Relaxed structures: TiCo2Pt

One point defect at a time was put into TiCo2Pt: Ti vacancy; Pt vacancy; Co-on-Pt antisite. The perfect cell has 32 atoms. Its lattice was held, and the atoms relaxed.

TiCo2Pt (P4/mmm), relaxed in r2SCAN+rVV10:
{"group": "P4/mmm", "cell": {"a": 3.693, "c": 3.614}, "sites": [["Co", "2e", 0, 0.5, 0.5], ["Pt", "1c", 0.5, 0.5, 0], ["Ti", "1a", 0, 0, 0]]}

A neutral Ti vacancy in TiCo2Pt (P4/mmm), 32-atom cell, spin-polarized, relaxed in r2SCAN:
{"group": "I4/mmm", "cell": {"a": 7.408, "c": 14.502}, "sites": [["Co", "16n", 0, 0.242, 0.1235], ["Co", "16n", 0, 0.2509, 0.376], ["Pt", "8f", 0.25, 0.25, 0.25], ["Pt", "8h", 0.2425, 0.2425, 0], ["Ti", "2b", 0, 0, 0.5], ["Ti", "4c", 0, 0.5, 0], ["Ti", "4d", 0, 0.5, 0.25], ["Ti", "4e", 0, 0, 0.2554]]}

A neutral Ti vacancy in TiCo2Pt (P4/mmm), 32-atom cell, spin-polarized, relaxed in PBEsol:
{"group": "I4/mmm", "cell": {"a": 7.382, "c": 14.395}, "sites": [["Co", "16n", 0, 0.2426, 0.1239], ["Co", "16n", 0, 0.2508, 0.3756], ["Pt", "8f", 0.25, 0.25, 0.25], ["Pt", "8h", 0.2437, 0.2437, 0], ["Ti", "2b", 0, 0, 0.5], ["Ti", "4c", 0, 0.5, 0], ["Ti", "4d", 0, 0.5, 0.25], ["Ti", "4e", 0, 0, 0.2537]]}

A neutral Ti vacancy in TiCo2Pt (P4/mmm), 32-atom cell, spin-polarized, relaxed in r2SCAN+rVV10:
{"group": "I4/mmm", "cell": {"a": 7.386, "c": 14.455}, "sites": [["Co", "16n", 0, 0.2415, 0.1235], ["Co", "16n", 0, 0.2511, 0.376], ["Pt", "8f", 0.25, 0.25, 0.25], ["Pt", "8h", 0.2423, 0.2423, 0], ["Ti", "2b", 0, 0, 0.5], ["Ti", "4c", 0, 0.5, 0], ["Ti", "4d", 0, 0.5, 0.25], ["Ti", "4e", 0, 0, 0.2555]]}

A neutral Pt vacancy in TiCo2Pt (P4/mmm), 32-atom cell, spin-polarized, relaxed in r2SCAN:
{"group": "I4/mmm", "cell": {"a": 7.408, "c": 14.502}, "sites": [["Co", "16n", 0, 0.2414, 0.1226], ["Co", "16n", 0, 0.2508, 0.3755], ["Pt", "2b", 0, 0, 0.5], ["Pt", "4c", 0, 0.5, 0], ["Pt", "4d", 0, 0.5, 0.25], ["Pt", "4e", 0, 0, 0.2507], ["Ti", "8f", 0.25, 0.25, 0.25], ["Ti", "8h", 0.2456, 0.2456, 0]]}

A neutral Pt vacancy in TiCo2Pt (P4/mmm), 32-atom cell, spin-polarized, relaxed in PBEsol:
{"group": "I4/mmm", "cell": {"a": 7.382, "c": 14.395}, "sites": [["Co", "16n", 0, 0.2439, 0.3763], ["Co", "16n", 0, 0.2505, 0.1241], ["Pt", "2a", 0, 0, 0], ["Pt", "4c", 0, 0.5, 0], ["Pt", "4d", 0, 0.5, 0.25], ["Pt", "4e", 0, 0, 0.2499], ["Ti", "8f", 0.25, 0.25, 0.25], ["Ti", "8h", 0.2409, 0.2409, 0.5]]}

A neutral Pt vacancy in TiCo2Pt (P4/mmm), 32-atom cell, spin-polarized, relaxed in r2SCAN+rVV10:
{"group": "I4/mmm", "cell": {"a": 7.386, "c": 14.455}, "sites": [["Co", "16n", 0, 0.2412, 0.3774], ["Co", "16n", 0, 0.2509, 0.1244], ["Pt", "2a", 0, 0, 0], ["Pt", "4c", 0, 0.5, 0], ["Pt", "4d", 0, 0.5, 0.25], ["Pt", "4e", 0, 0, 0.2492], ["Ti", "8f", 0.25, 0.25, 0.25], ["Ti", "8h", 0.2452, 0.2452, 0.5]]}

A neutral Co-on-Pt antisite in TiCo2Pt (P4/mmm), 32-atom cell, spin-polarized, relaxed in r2SCAN:
{"group": "I4/mmm", "cell": {"a": 7.408, "c": 14.502}, "sites": [["Co", "2a", 0, 0, 0], ["Co", "16n", 0, 0.2455, 0.1223], ["Co", "16n", 0, 0.2499, 0.3748], ["Pt", "2b", 0, 0, 0.5], ["Pt", "4c", 0, 0.5, 0], ["Pt", "4d", 0, 0.5, 0.25], ["Pt", "4e", 0, 0, 0.2488], ["Ti", "8f", 0.25, 0.25, 0.25], ["Ti", "8h", 0.2474, 0.2474, 0]]}

A neutral Co-on-Pt antisite in TiCo2Pt (P4/mmm), 32-atom cell, spin-polarized, relaxed in PBEsol:
{"group": "I4/mmm", "cell": {"a": 7.382, "c": 14.395}, "sites": [["Co", "2b", 0, 0, 0.5], ["Co", "16n", 0, 0.2452, 0.3773], ["Co", "16n", 0, 0.2502, 0.1249], ["Pt", "2a", 0, 0, 0], ["Pt", "4c", 0, 0.5, 0], ["Pt", "4d", 0, 0.5, 0.25], ["Pt", "4e", 0, 0, 0.2504], ["Ti", "8f", 0.25, 0.25, 0.25], ["Ti", "8h", 0.2451, 0.2451, 0.5]]}

A neutral Co-on-Pt antisite in TiCo2Pt (P4/mmm), 32-atom cell, spin-polarized, relaxed in r2SCAN+rVV10:
{"group": "I4/mmm", "cell": {"a": 7.386, "c": 14.455}, "sites": [["Co", "2b", 0, 0, 0.5], ["Co", "16n", 0, 0.2455, 0.3777], ["Co", "16n", 0, 0.2499, 0.1251], ["Pt", "2a", 0, 0, 0], ["Pt", "4c", 0, 0.5, 0], ["Pt", "4d", 0, 0.5, 0.25], ["Pt", "4e", 0, 0, 0.2511], ["Ti", "8f", 0.25, 0.25, 0.25], ["Ti", "8h", 0.2473, 0.2473, 0.5]]}
